Relaxed structures: Rh

The outermost plane of Rh on both faces of a (0001) film of Rh was replaced by Ni, Ru or Pd. The film has 6 atoms in its cell. They relaxed, at the in-plane lattice that an earlier step gave it.

A (0001) film of Rh, about 13 Å thick, relaxed in PBEsol (GPAW):
6
Lattice="2.6763 0 0 -1.3381 2.3177 0 0 0 23.891" pbc="T T F"
Rh 0 0 6.531
Rh 1.338 0.773 8.677
Rh 0 1.545 10.844
Rh 1.338 0.773 13.047
Rh 0 1.545 15.214
Rh 0 0 17.36

A (0001) film of Rh, about 13 Å thick, relaxed in r2SCAN (our DFT code):
6
Lattice="2.6763 0 0 -1.3381 2.3177 0 0 0 23.891" pbc="T T F"
Rh 0 0 6.515
Rh 1.338 0.773 8.665
Rh 0 1.545 10.837
Rh 1.338 0.773 13.054
Rh 0 1.545 15.226
Rh 0 0 17.376

A (0001) film of Rh, about 13 Å thick, with Ni for the outermost Rh, spin-polarized, relaxed in PBEsol (GPAW):
6
Lattice="2.6763 0 0 -1.3381 2.3177 0 0 0 23.7673" pbc="T T F"
Ni 0 0 6.6
Rh 1.338 0.773 8.597
Rh 0 1.545 10.783
Rh 1.338 0.773 12.985
Rh 0 1.545 15.17
Ni 0 0 17.168

A (0001) film of Rh, about 13 Å thick, with Ni for the outermost Rh, spin-polarized, relaxed in r2SCAN (our DFT code) (doubtful):
6
Lattice="2.6763 0 0 -1.3381 2.3177 0 0 0 23.7673" pbc="T T F"
Ni 0 0 6.545
Rh 1.338 0.773 8.569
Rh 0 1.545 10.783
Rh 1.338 0.773 12.985
Rh 0 1.545 15.198
Ni 0 0 17.222

A (0001) film of Rh, about 13 Å thick, with Ru for the outermost Rh, relaxed in PBEsol (GPAW):
6
Lattice="2.6763 0 0 -1.3381 2.3177 0 0 0 23.7673" pbc="T T F"
Ru 0 0 6.477
Rh 1.338 0.773 8.566
Rh 0 1.545 10.783
Rh 1.338 0.773 12.985
Rh 0 1.545 15.201
Ru 0 0 17.291

A (0001) film of Rh, about 13 Å thick, with Ru for the outermost Rh, relaxed in r2SCAN (our DFT code):
6
Lattice="2.6763 0 0 -1.3381 2.3177 0 0 0 23.7673" pbc="T T F"
Ru 0 0 6.458
Rh 1.338 0.773 8.551
Rh 0 1.545 10.776
Rh 1.338 0.773 12.991
Rh 0 1.545 15.216
Ru 0 0 17.31

A (0001) film of Rh, about 13 Å thick, with Pd for the outermost Rh, relaxed in PBEsol (GPAW):
6
Lattice="2.6763 0 0 -1.3381 2.3177 0 0 0 23.7673" pbc="T T F"
Pd 0 0 6.373
Rh 1.338 0.773 8.625
Rh 0 1.545 10.771
Rh 1.338 0.773 12.996
Rh 0 1.545 15.143
Pd 0 0 17.395

A (0001) film of Rh, about 13 Å thick, with Pd for the outermost Rh, relaxed in r2SCAN (our DFT code):
6
Lattice="2.6763 0 0 -1.3381 2.3177 0 0 0 23.7673" pbc="T T F"
Pd 0 0 6.339
Rh 1.338 0.773 8.613
Rh 0 1.545 10.763
Rh 1.338 0.773 13.004
Rh 0 1.545 15.154
Pd 0 0 17.429
